Relaxed structures: ZrMoS3Te

In ZrMoS3Te, one Zr atom in 4 was replaced by V, Hf or Ta. All runs used one cell of 24 atoms, in which the atoms and the lattice relaxed.

V substituting for Zr in ZrMoS3Te (P3m1), 1 in 4, spin-polarized, relaxed in PBE+D3(BJ) (VASP):
{"group": "P3m1", "cell": {"a": 6.593, "c": 12.759}, "sites": [["Mo", "1b", "1/3", "2/3", 0.2589], ["Mo", "3d", 0.3332, 0.1666, 0.2591], ["S", "1a", 0, 0, 0.1401], ["S", "1a", 0, 0, 0.3782], ["S", "1b", "1/3", "2/3", 0.595], ["S", "3d", 0, 0.5, 0.3781], ["S", "3d", 0.3163, 0.1581, 0.606], ["S", "3d", 0.5003, 0.0005, 0.14], ["Te", "1b", "1/3", "2/3", 0.9043], ["Te", "3d", 0.3241, 0.162, 0.8936], ["V", "1a", 0, 0, 0.7288], ["Zr", "3d", 0.0029, 0.5015, 0.7214]]}

Hf substituting for Zr in ZrMoS3Te (P3m1), 1 in 4, relaxed in PBE+D3(BJ) (VASP):
{"group": "P3m1", "cell": {"a": 6.642, "c": 12.823}, "sites": [["Hf", "1a", 0, 0, 0.7187], ["Mo", "1b", "1/3", "2/3", 0.2589], ["Mo", "3d", 0.3334, 0.1667, 0.259], ["S", "1a", 0, 0, 0.1413], ["S", "1a", 0, 0, 0.3767], ["S", "1b", "1/3", "2/3", 0.6008], ["S", "3d", 0, 0.5, 0.3768], ["S", "3d", 0.3332, 0.1666, 0.6005], ["S", "3d", 0.5001, 0.0002, 0.1412], ["Te", "1b", "1/3", "2/3", 0.9016], ["Te", "3d", 0.3302, 0.1651, 0.8985], ["Zr", "3d", 0.0002, 0.5001, 0.7247]]}

Ta substituting for Zr in ZrMoS3Te (P3m1), 1 in 4, relaxed in PBE+D3(BJ) (VASP):
{"group": "P3m1", "cell": {"a": 6.6, "c": 12.792}, "sites": [["Mo", "1b", "1/3", "2/3", 0.2588], ["Mo", "3d", 0.3333, 0.1667, 0.259], ["S", "1a", 0, 0, 0.1403], ["S", "1a", 0, 0, 0.3777], ["S", "1b", "1/3", "2/3", 0.5938], ["S", "3d", 0.3239, 0.1619, 0.603], ["S", "3d", 0.5, 0.0001, 0.3775], ["S", "3d", 0.5002, 0.0004, 0.1404], ["Ta", "1a", 0, 0, 0.7274], ["Te", "1b", "1/3", "2/3", 0.907], ["Te", "3d", 0.332, 0.166, 0.8962], ["Zr", "3d", 0.007, 0.5035, 0.7222]]}
